Relaxed structures: TaSn2Pt2Se10

A uniaxial stress strained TaSn2Pt2Se10 along [1-100]. Positive strain is tensile. Indices refer to the conventional cell of the ordered crystal (P-3m1). The atoms and the rest of the lattice relaxed, so that the only stress is the imposed one.

TaSn2Pt2Se10 (P-3m1), relaxed in r2SCAN+D3(BJ):
{"group": "P-3m1", "cell": {"a": 3.718, "c": 29.37}, "sites": [["Pt", "2c", 0, 0, 0.0893], ["Se", "2d", "1/3", "2/3", 0.1339], ["Se", "2d", "1/3", "2/3", 0.345], ["Se", "2d", "1/3", "2/3", 0.5521], ["Se", "2d", "1/3", "2/3", 0.7646], ["Se", "2d", "1/3", "2/3", 0.9547], ["Sn", "2c", 0, 0, 0.2902], ["Ta", "1b", 0, 0, 0.5]]}

TaSn2Pt2Se10 (P-3m1), relaxed in rVV10:
{"group": "P-3m1", "cell": {"a": 3.811, "c": 28.863}, "sites": [["Pt", "2c", 0, 0, 0.0894], ["Se", "2d", "1/3", "2/3", 0.1356], ["Se", "2d", "1/3", "2/3", 0.3454], ["Se", "2d", "1/3", "2/3", 0.5535], ["Se", "2d", "1/3", "2/3", 0.7691], ["Se", "2d", "1/3", "2/3", 0.9561], ["Sn", "2c", 0, 0, 0.2884], ["Ta", "1b", 0, 0, 0.5]]}

TaSn2Pt2Se10 (P-3m1), relaxed in HSE06+D3(BJ):
{"group": "P-3m1", "cell": {"a": 3.68, "c": 27.795}, "sites": [["Pt", "2c", 0, 0, 0.0875], ["Se", "2d", "1/3", "2/3", 0.1342], ["Se", "2d", "1/3", "2/3", 0.3457], ["Se", "2d", "1/3", "2/3", 0.5553], ["Se", "2d", "1/3", "2/3", 0.7694], ["Se", "2d", "1/3", "2/3", 0.9585], ["Sn", "2c", 0, 0, 0.2883], ["Ta", "1b", 0, 0, 0.5]]}

TaSn2Pt2Se10 (P-3m1), -0.8% uniaxial strain along [1-100], relaxed in r2SCAN+D3(BJ):
{"group": "C2/m", "cell": {"a": 6.389, "b": 3.726, "c": 29.495, "beta": 90.29}, "sites": [["Pt", "4i", 0.0008, 0, 0.9104], ["Se", "4i", 0.1658, 0.5, 0.1342], ["Se", "4i", 0.1659, 0.5, 0.3453], ["Se", "4i", 0.167, 0.5, 0.5521], ["Se", "4i", 0.1674, 0.5, 0.9545], ["Se", "4i", 0.1686, 0.5, 0.7641], ["Sn", "4i", 0.0014, 0, 0.7093], ["Ta", "2c", 0, 0, 0.5]]}

TaSn2Pt2Se10 (P-3m1), -0.8% uniaxial strain along [1-100], relaxed in rVV10:
{"group": "C2/m", "cell": {"a": 6.548, "b": 3.82, "c": 28.97, "beta": 90.3}, "sites": [["Pt", "4i", 0.0003, 0, 0.9105], ["Se", "4i", 0.1663, 0.5, 0.3456], ["Se", "4i", 0.1664, 0.5, 0.1357], ["Se", "4i", 0.167, 0.5, 0.9561], ["Se", "4i", 0.1671, 0.5, 0.5534], ["Se", "4i", 0.1681, 0.5, 0.7687], ["Sn", "4i", 0.0009, 0, 0.7113], ["Ta", "2c", 0, 0, 0.5]]}

TaSn2Pt2Se10 (P-3m1), -0.8% uniaxial strain along [1-100], relaxed in HSE06+D3(BJ):
{"group": "C2/m", "cell": {"a": 6.323, "b": 3.688, "c": 27.879, "beta": 90.29}, "sites": [["Pt", "4i", 0.0003, 0, 0.9123], ["Se", "4i", 0.166, 0.5, 0.3459], ["Se", "4i", 0.1661, 0.5, 0.1344], ["Se", "4i", 0.1668, 0.5, 0.5553], ["Se", "4i", 0.1668, 0.5, 0.9583], ["Se", "4i", 0.1681, 0.5, 0.7691], ["Sn", "4i", 0.001, 0, 0.7115], ["Ta", "2c", 0, 0, 0.5]]}

TaSn2Pt2Se10 (P-3m1), +0.8% uniaxial strain along [1-100], relaxed in r2SCAN+D3(BJ):
{"group": "C2/m", "cell": {"a": 6.492, "b": 3.711, "c": 29.275, "beta": 90.26}, "sites": [["Pt", "4i", 0.0004, 0, 0.9109], ["Se", "4i", 0.1656, 0.5, 0.235], ["Se", "4i", 0.1664, 0.5, 0.0451], ["Se", "4i", 0.1664, 0.5, 0.4479], ["Se", "4i", 0.1667, 0.5, 0.6552], ["Se", "4i", 0.1671, 0.5, 0.8664], ["Sn", "4i", 0.0005, 0, 0.71], ["Ta", "2c", 0, 0, 0.5]]}

TaSn2Pt2Se10 (P-3m1), +0.8% uniaxial strain along [1-100], relaxed in rVV10:
{"group": "C2/m", "cell": {"a": 6.654, "b": 3.802, "c": 28.769, "beta": 90.24}, "sites": [["Pt", "4i", 0.0009, 0, 0.9107], ["Se", "4i", 0.1638, 0.5, 0.2306], ["Se", "4i", 0.1658, 0.5, 0.0438], ["Se", "4i", 0.1665, 0.5, 0.4465], ["Se", "4i", 0.1677, 0.5, 0.8646], ["Se", "4i", 0.1687, 0.5, 0.6548], ["Sn", "4i", 0.0025, 0, 0.7119], ["Ta", "2c", 0, 0, 0.5]]}

TaSn2Pt2Se10 (P-3m1), +0.8% uniaxial strain along [1-100], relaxed in HSE06+D3(BJ):
{"group": "C2/m", "cell": {"a": 6.425, "b": 3.672, "c": 27.687, "beta": 90.29}, "sites": [["Pt", "4i", 0.0006, 0, 0.9126], ["Se", "4i", 0.1657, 0.5, 0.2302], ["Se", "4i", 0.1661, 0.5, 0.0415], ["Se", "4i", 0.1665, 0.5, 0.4447], ["Se", "4i", 0.1667, 0.5, 0.6546], ["Se", "4i", 0.1674, 0.5, 0.866], ["Sn", "4i", 0.0005, 0, 0.7121], ["Ta", "2c", 0, 0, 0.5]]}

TaSn2Pt2Se10 (P-3m1), +1.6% uniaxial strain along [1-100], relaxed in r2SCAN+D3(BJ):
{"group": "C2/m", "cell": {"a": 6.543, "b": 3.704, "c": 29.151, "beta": 90.45}, "sites": [["Pt", "4i", 0.0016, 0, 0.9113], ["Se", "4i", 0.1637, 0.5, 0.2344], ["Se", "4i", 0.1655, 0.5, 0.0447], ["Se", "4i", 0.1665, 0.5, 0.4478], ["Se", "4i", 0.1679, 0.5, 0.6556], ["Se", "4i", 0.1687, 0.5, 0.8668], ["Sn", "4i", 0.0021, 0, 0.7105], ["Ta", "2c", 0, 0, 0.5]]}

TaSn2Pt2Se10 (P-3m1), +1.6% uniaxial strain along [1-100], relaxed in rVV10:
{"group": "C2/m", "cell": {"a": 6.707, "b": 3.796, "c": 28.654, "beta": 90.5}, "sites": [["Pt", "4i", 0.0007, 0, 0.9107], ["Se", "4i", 0.164, 0.5, 0.2301], ["Se", "4i", 0.166, 0.5, 0.0438], ["Se", "4i", 0.1662, 0.5, 0.4465], ["Se", "4i", 0.1675, 0.5, 0.8647], ["Se", "4i", 0.1675, 0.5, 0.655], ["Sn", "4i", 0.0017, 0, 0.7122], ["Ta", "2c", 0, 0, 0.5]]}

TaSn2Pt2Se10 (P-3m1), +1.6% uniaxial strain along [1-100], relaxed in HSE06+D3(BJ):
{"group": "C2/m", "cell": {"a": 6.476, "b": 3.665, "c": 27.589, "beta": 90.5}, "sites": [["Pt", "4i", 0.001, 0, 0.9127], ["Se", "4i", 0.1639, 0.5, 0.2297], ["Se", "4i", 0.166, 0.5, 0.0414], ["Se", "4i", 0.1665, 0.5, 0.4447], ["Se", "4i", 0.168, 0.5, 0.6549], ["Se", "4i", 0.1682, 0.5, 0.8662], ["Sn", "4i", 0.0021, 0, 0.7124], ["Ta", "2c", 0, 0, 0.5]]}

TaSn2Pt2Se10 (P-3m1), +1.6% uniaxial strain along [1-100], other dimensions held, relaxed in r2SCAN+D3(BJ):
{"group": "C2/m", "cell": {"a": 6.543, "b": 3.718, "c": 29.378, "beta": 90.0}, "sites": [["Pt", "4i", 0.0032, 0, 0.9113], ["Se", "4i", 0.165, 0.5, 0.0451], ["Se", "4i", 0.1658, 0.5, 0.2351], ["Se", "4i", 0.1679, 0.5, 0.4483], ["Se", "4i", 0.1685, 0.5, 0.6558], ["Se", "4i", 0.1713, 0.5, 0.8672], ["Sn", "4i", 0.0013, 0, 0.7103], ["Ta", "2c", 0, 0, 0.5]]}

TaSn2Pt2Se10 (P-3m1), +1.6% uniaxial strain along [1-100], other dimensions held, relaxed in rVV10:
{"group": "C2/m", "cell": {"a": 6.707, "b": 3.811, "c": 28.852, "beta": 90.0}, "sites": [["Pt", "4i", 0.0024, 0, 0.9109], ["Se", "4i", 0.1627, 0.5, 0.2304], ["Se", "4i", 0.1655, 0.5, 0.044], ["Se", "4i", 0.1677, 0.5, 0.4469], ["Se", "4i", 0.1705, 0.5, 0.8653], ["Se", "4i", 0.1714, 0.5, 0.6556], ["Sn", "4i", 0.0044, 0, 0.7124], ["Ta", "2c", 0, 0, 0.5]]}

TaSn2Pt2Se10 (P-3m1), +1.6% uniaxial strain along [1-100], other dimensions held, relaxed in HSE06+D3(BJ):
{"group": "C2/m", "cell": {"a": 6.476, "b": 3.68, "c": 27.788, "beta": 90.0}, "sites": [["Pt", "4i", 0.0027, 0, 0.913], ["Se", "4i", 0.165, 0.5, 0.2302], ["Se", "4i", 0.1654, 0.5, 0.0415], ["Se", "4i", 0.168, 0.5, 0.4451], ["Se", "4i", 0.169, 0.5, 0.6553], ["Se", "4i", 0.171, 0.5, 0.8668], ["Sn", "4i", 0.0019, 0, 0.7124], ["Ta", "2c", 0, 0, 0.5]]}
